Tetragonal Nb8Cr from first principles

This crystal was derived from V8Cr (I4/mmm) by replacing V by Mn, then replacing Mn by Nb.

How was it computed?
PBEsol: plane-wave DFT (VASP), gave the structure
HSE06: hybrid DFT (our DFT code), relaxed for itself
PET-OMat-S: machine-learned potential, relaxed for itself
r2SCAN: meta-GGA DFT (our DFT code), relaxed for itself

Computing times, on virtual CPUs of a shared AMD EPYC server
Method | k-points | One run
PBEsol (VASP) | 11×11×11 | not given
r2SCAN (our DFT code) | 11×11×11 | 81 s on 1 CPU
HSE12s (our DFT code) | 10×10×10 | 5.8 min on 16 CPUs
HSE06 (our DFT code) | 10×10×10 | 1.9 min on 16 CPUs
PET-OMat-S | n/a | under 1 s on 1 CPU
One run is the wall time to compute the 9-atom cell from scratch, at fixed geometry with those k-points, plus any analysis of its bands, orbitals and charges, which differs between methods.

The properties listed below are for a state with no moment on Cr. HSE06 tends to make a metal's bands too wide and its moments too large, so a GGA is often nearer to measurement. The density of states is a broadened average over interpolated bands, and can be 20% or more from the value at the Fermi level itself.

What does the calculation predict?
Formation energy (eV/atom): PBEsol gives 0.036, HSE06 gives 0.150, PET-OMat-S gives 0.044, r2SCAN gives 0.068
Volume per atom (Å³): PBEsol gives 16.79, HSE06 gives 17.13, PET-OMat-S gives 17.60, r2SCAN gives 17.30
Density of states at E_F (states/eV per atom): PBEsol gives 1.36, HSE06 gives 1.08, r2SCAN gives 1.35
Highest phonon at Γ (cm⁻¹): PET-OMat-S gives 203, r2SCAN gives 209

It has no band gap in PBEsol, and the states at the Fermi level are mainly Nb d. It has none in HSE12s or HSE06 either.

What is known of its stability?
At 0 K, PET-OMat-S finds almost no stiffness against one strain. In PBEsol it is unstable against its elements.

Where are the atoms?
The crystal is tetragonal (I4/mmm). Its primitive cell in POSCAR format:
Nb8Cr
1.0
0 0 -3.224
4.8414 -4.8414 -1.612
-4.8414 -4.8414 1.612
Nb Cr
8 1
Direct
0.6598 0 0.3195
0.3402 0 0.6805
0.3402 0.3195 0
0.6598 0.6805 0
0.6689 0.3311 0.6689
0.3311 0.6689 0.3311
0 0.6689 0.6689
0 0.3311 0.3311
0 0 0